Crystal record: Pt2PdZn4 (I4/mmm)

This crystal was modelled from Ir2PdZn4 (I4/mmm) by replacing Ir by Pt.

Structure relaxed by r2SCAN in our DFT code. Relaxed separately: the hybrid HSE06 (our DFT code), PBEsol (our DFT code) and the machine-learned potential PET-OMAD-S.

Computing times, on virtual CPUs of a shared AMD EPYC server
Method | k-points | One run
r2SCAN (our DFT code) | 8×8×8 | 47 s on 1 CPU
PBEsol (our DFT code) | 8×8×8 | 34 s on 1 CPU
r2SCAN+SOC (our DFT code) | 8×8×8 | 91 s on 1 CPU
HSE06 (our DFT code) | 7×7×7 | 38 s on 6 CPUs
PET-OMAD-S | n/a | under 1 s on 1 CPU
One run is the wall time to compute the 7-atom cell from scratch, at fixed geometry with those k-points, plus any analysis of its bands, orbitals and charges, which differs between methods.

HSE06 tends to make a metal's bands too wide and its moments too large, so a GGA is often nearer to measurement. The density of states is a broadened average over interpolated bands, and can be 20% or more from the value at the Fermi level itself.

The crystal is tetragonal (I4/mmm). Its primitive cell in extended XYZ format, in Å:
7
Lattice="-3.0807 3.0807 2.8467 3.0807 -3.0807 2.8467 3.0807 3.0807 -2.8467" pbc="T T T"
Zn 1.54 1.54 1.423
Zn -1.54 1.54 1.423
Zn 1.54 1.54 -1.423
Zn 1.54 -1.54 1.423
Pd 0 0 0
Pt 0 3.081 0
Pt 3.081 0 0

Formation energy (eV/atom): r2SCAN gives −0.536, HSE06 gives −0.635, PBEsol gives −0.467, PET-OMAD-S gives −0.485
Volume per atom (Å³): r2SCAN gives 15.44, HSE06 gives 15.69, PBEsol gives 15.23, PET-OMAD-S gives 15.22
Density of states at E_F (states/eV per atom): r2SCAN gives 0.23, HSE06 gives 0.15, PBEsol gives 0.26
Highest phonon at Γ (cm⁻¹): HSE06 gives 233, PBEsol gives 245, PET-OMAD-S gives 242

It has no band gap in r2SCAN. It has none in HSE06 either.

At 0 K, PBEsol finds it unstable against strain, though PBEsol in the program GPAW finds no imaginary vibration at the zone centre.